Relaxed structures: HfSi

The outermost plane of Si on both faces of a (10-10) film of HfSi was replaced by C, Al or Pt. The film has 16 atoms in its cell. They relaxed, at the in-plane lattice that an earlier step gave it.

A (10-10) film of HfSi, about 13 Å thick, relaxed in PBE (VASP):
16
Lattice="3.7371 0 0 0 6.6494 0 0 0 24.8616" pbc="T T F"
Si 1.861 4.987 6.62
Hf 3.73 3.399 7.665
Hf 3.73 6.575 7.665
Si 1.861 1.662 8.556
Si 3.73 4.987 9.799
Hf 1.861 0.007 10.818
Hf 1.861 3.318 10.818
Si 3.73 1.662 11.88
Si 1.861 4.987 12.981
Hf 3.73 3.331 14.044
Hf 3.73 6.643 14.044
Si 1.861 1.662 15.063
Si 3.73 4.987 16.305
Hf 1.861 0.074 17.197
Hf 1.861 3.25 17.197
Si 3.73 1.662 18.242

A (10-10) film of HfSi, about 13 Å thick, with C for the outermost Si, relaxed in PBE (VASP):
16
Lattice="3.7371 0 0 0 6.6494 0 0 0 24.6216" pbc="T T F"
C 1.86 4.987 7.125
Hf 3.729 3.555 7.536
Hf 3.729 6.419 7.536
Si 1.86 1.662 8.367
Si 3.729 4.987 9.772
Hf 1.861 0.031 10.678
Hf 1.861 3.293 10.678
Si 3.729 1.662 11.776
Si 1.862 4.987 12.845
Hf 3.73 3.356 13.944
Hf 3.73 6.618 13.944
Si 1.862 1.662 14.85
Si 3.731 4.987 16.255
Hf 1.862 0.23 17.085
Hf 1.862 3.095 17.085
C 3.731 1.662 17.497

A (10-10) film of HfSi, about 13 Å thick, with Al for the outermost Si, relaxed in PBE (VASP):
16
Lattice="3.7371 0 0 0 6.6494 0 0 0 24.6216" pbc="T T F"
Al 1.86 4.987 6.179
Hf 3.729 3.359 7.591
Hf 3.729 6.615 7.591
Si 1.86 1.662 8.47
Si 3.729 4.987 9.675
Hf 1.861 0.009 10.711
Hf 1.861 3.316 10.711
Si 3.729 1.662 11.774
Si 1.862 4.987 12.848
Hf 3.73 3.334 13.911
Hf 3.73 6.64 13.911
Si 1.862 1.662 14.947
Si 3.731 4.987 16.152
Hf 1.862 0.035 17.031
Hf 1.862 3.29 17.031
Al 3.731 1.662 18.443

A (10-10) film of HfSi, about 13 Å thick, with Pt for the outermost Si, relaxed in PBE (VASP):
16
Lattice="3.7371 0 0 0 6.6494 0 0 0 24.6216" pbc="T T F"
Pt 1.861 4.987 6.274
Hf 3.729 3.453 7.611
Hf 3.729 6.521 7.611
Si 1.861 1.662 8.437
Si 3.73 4.987 9.738
Hf 1.861 0.036 10.707
Hf 1.861 3.289 10.707
Si 3.73 1.662 11.794
Si 1.861 4.987 12.828
Hf 3.73 3.361 13.915
Hf 3.73 6.613 13.915
Si 1.861 1.662 14.884
Si 3.73 4.987 16.185
Hf 1.862 0.128 17.011
Hf 1.862 3.196 17.011
Pt 3.73 1.662 18.348
